Relaxed structures: PtCuAl4

Films of PtCuAl4 with (110) faces were cut to different thicknesses. Each has the bulk's composition, and bare surfaces. Indices refer to the conventional cell of the ordered crystal (Cmme). On the tetragonal axes of the simpler crystal in which Cu and Pt aren't told apart, (110) is of the type {112}. The in-plane lattice was held at the bulk's, and all atoms relaxed.

PtCuAl4 (Cmme), relaxed in PBE (VASP):
{"group": "Cmme", "cell": {"a": 5.238, "b": 8.598, "c": 8.436}, "sites": [["Al", "4g", 0, 0.25, 0.096], ["Al", "4g", 0, 0.25, 0.4199], ["Al", "8m", 0, 0.0912, 0.746], ["Cu", "4b", 0.25, 0, 0.5], ["Pt", "4a", 0.25, 0, 0]]}

The (110) surface of PtCuAl4 (Cmme), 4.5 Å film, relaxed in PBE (VASP):
12
Lattice="8.4368 0 0 0 5.0335 0 0 0 16.6519" pbc="T T F"
Al 5.935 4.948 6.943
Al 0.293 0.509 7.078
Al 3.194 0.554 7.136
Pt 7.683 3.12 7.266
Cu 5.093 2.326 7.41
Al 1.792 3.025 7.381
Cu 3.344 2.255 9.242
Al 6.645 1.556 9.271
Pt 0.753 1.46 9.386
Al 5.243 4.027 9.516
Al 8.144 4.071 9.574
Al 2.502 4.667 9.709

The (110) surface of PtCuAl4 (Cmme), 6.7 Å film, relaxed in PBE (VASP):
18
Lattice="8.4368 0 0 0 5.0335 0 0 0 18.8781" pbc="T T F"
Al 6.232 4.324 6.8
Al 0.71 0.547 7.124
Al 3.621 0.385 7.231
Cu 4.24 2.938 7.247
Pt 8.401 3.183 7.184
Al 6.348 1.712 7.907
Al 2.136 2.89 8.533
Pt 0.076 1.605 9.439
Cu 4.213 1.605 9.439
Al 4.893 4.121 9.439
Al 7.694 4.121 9.439
Al 2.136 0.319 10.345
Al 6.348 1.498 10.971
Cu 4.24 0.272 11.631
Al 3.621 2.824 11.647
Pt 8.401 0.026 11.694
Al 0.71 2.663 11.754
Al 6.232 3.919 12.078

The (110) surface of PtCuAl4 (Cmme), 8.9 Å film, relaxed in PBE (VASP):
24
Lattice="8.4368 0 0 0 5.0335 0 0 0 21.1042" pbc="T T F"
Al 6.206 4.256 6.84
Al 0.669 0.535 7.068
Pt 8.402 3.162 7.179
Al 3.536 0.322 7.309
Cu 4.182 2.897 7.342
Al 6.313 1.665 7.859
Al 2.103 2.905 8.721
Pt 0.025 1.535 9.367
Cu 4.197 1.539 9.46
Al 4.949 4.055 9.535
Al 7.684 4.078 9.466
Al 2.123 0.224 10.233
Al 6.313 1.613 10.871
Cu 4.239 0.299 11.644
Al 0.753 2.793 11.639
Al 3.488 2.816 11.57
Pt 8.412 0.303 11.737
Al 6.334 3.966 12.384
Al 2.124 0.173 13.245
Al 4.901 1.515 13.795
Cu 4.255 3.974 13.762
Pt 0.034 3.709 13.925
Al 7.768 1.303 14.036
Al 2.231 2.615 14.265
